Relaxed structures: Pt2In3

In Pt2In3, one In atom in 18 (6-fold site) was replaced by Zr or Ir. All runs used one cell of 30 atoms, in which the atoms and the lattice relaxed.

Zr substituting for In (6-fold site) in Pt2In3 (P-3m1), 1 in 18, relaxed in r2SCAN (VASP):
{"group": "P-31m", "cell": {"a": 7.942, "c": 11.139}, "sites": [["In", "1b", 0, 0, 0.5], ["In", "2c", "1/3", "2/3", 0], ["In", "2d", "1/3", "2/3", 0.5], ["In", "6k", 0, 0.3307, 0.825], ["In", "6k", 0, 0.3358, 0.3257], ["Pt", "6k", 0, 0.3302, 0.0806], ["Pt", "6k", 0, 0.3322, 0.5817], ["Zr", "1a", 0, 0, 0]]}

Zr substituting for In (6-fold site) in Pt2In3 (P-3m1), 1 in 18, relaxed in PBEsol (VASP):
{"group": "P-31m", "cell": {"a": 7.897, "c": 11.066}, "sites": [["In", "1b", 0, 0, 0.5], ["In", "2c", "1/3", "2/3", 0], ["In", "2d", "1/3", "2/3", 0.5], ["In", "6k", 0, 0.3299, 0.1758], ["In", "6k", 0, 0.3362, 0.675], ["Pt", "6k", 0, 0.3304, 0.9209], ["Pt", "6k", 0, 0.3321, 0.4199], ["Zr", "1a", 0, 0, 0]]}

Ir substituting for In (6-fold site) in Pt2In3 (P-3m1), 1 in 18, relaxed in r2SCAN (VASP):
{"group": "P-31m", "cell": {"a": 7.899, "c": 11.11}, "sites": [["In", "1b", 0, 0, 0.5], ["In", "2c", "1/3", "2/3", 0], ["In", "2d", "1/3", "2/3", 0.5], ["In", "6k", 0, 0.3063, 0.8311], ["In", "6k", 0, 0.3435, 0.3252], ["Ir", "1a", 0, 0, 0], ["Pt", "6k", 0, 0.3303, 0.5851], ["Pt", "6k", 0, 0.3441, 0.0816]]}

Ir substituting for In (6-fold site) in Pt2In3 (P-3m1), 1 in 18, relaxed in PBEsol (VASP):
{"group": "P-31m", "cell": {"a": 7.857, "c": 11.03}, "sites": [["In", "1b", 0, 0, 0.5], ["In", "2c", "1/3", "2/3", 0], ["In", "2d", "1/3", "2/3", 0.5], ["In", "6k", 0, 0.3083, 0.8296], ["In", "6k", 0, 0.3433, 0.3244], ["Ir", "1a", 0, 0, 0], ["Pt", "6k", 0, 0.3305, 0.583], ["Pt", "6k", 0, 0.3413, 0.0796]]}
